Computed properties of Lu4PdPt3Si4 (C2)

Lu4PdPt3Si4 was modelled from GdPtSi (I41md) by replacing Gd by Lu, then replacing 25% of the Pt by Pd in an ordered pattern.

How was it computed?
r2SCAN: meta-GGA DFT (VASP), gave the structure
PBEsol: plane-wave DFT (VASP), relaxed for itself
PET-MAD-S 1.6: machine-learned potential, relaxed for itself
BEEF-vdW: plane-wave DFT (VASP), at the r2SCAN geometry

Computing times, on virtual CPUs of a shared Intel Xeon server
Method | k-points | One run
r2SCAN (VASP) | 6×6×6 | 2.8 min on 16 CPUs
PBEsol (VASP) | 6×6×6 | 3.6 min on 8 CPUs
BEEF-vdW (VASP) | 6×6×6 | 7.3 min on 4 CPUs
PET-MAD-S 1.6 | n/a | 1 s on 1 CPU
One run is the wall time to compute the 12-atom cell from scratch, at fixed geometry with those k-points, plus any analysis of its bands, orbitals and charges, which differs between methods.

BEEF-vdW is a GGA with nonlocal correlation for dispersion forces, fitted with surface chemistry in mind. The density of states is a broadened average over interpolated bands, and can be 20% or more from the value at the Fermi level itself.

What does the calculation predict?
Method | Formation energy (eV/atom) | Volume per atom (Å³) | Bulk modulus (GPa) | Density of states within 0.4 eV of E_F (states/eV per atom)
r2SCAN | −1.143 | 19.24 | n/a | 0.51
PBEsol | −1.066 | 18.87 | n/a | 0.57
PET-MAD-S 1.6 | −1.124 | 18.94 | 117 | n/a
BEEF-vdW | n/a | n/a | n/a | 0.56

It has no band gap in r2SCAN.

What is known of its stability?
At 0 K, PET-MAD-S 1.6 finds no imaginary vibration at the zone centre.

Where are the atoms?
Monoclinic, C2 (No. 5), with a = 5.686 Å, b = 14.283 Å, c = 5.686 Å, β = 90.2°
Si 2b (0, 0.9203, 1/2), 2a (0, 0.4196, 0), 4c (0.250, 0.1698, 0.250)
Lu 2a (0, 0.0001, 0), 2b (0, 0.4998, 1/2), 4c (0.250, 0.2507, 0.750)
Pd 2a (0, 0.5851, 0)
Pt 2b (0, 0.0851, 1/2), 4c (0.251, 0.3349, 0.250)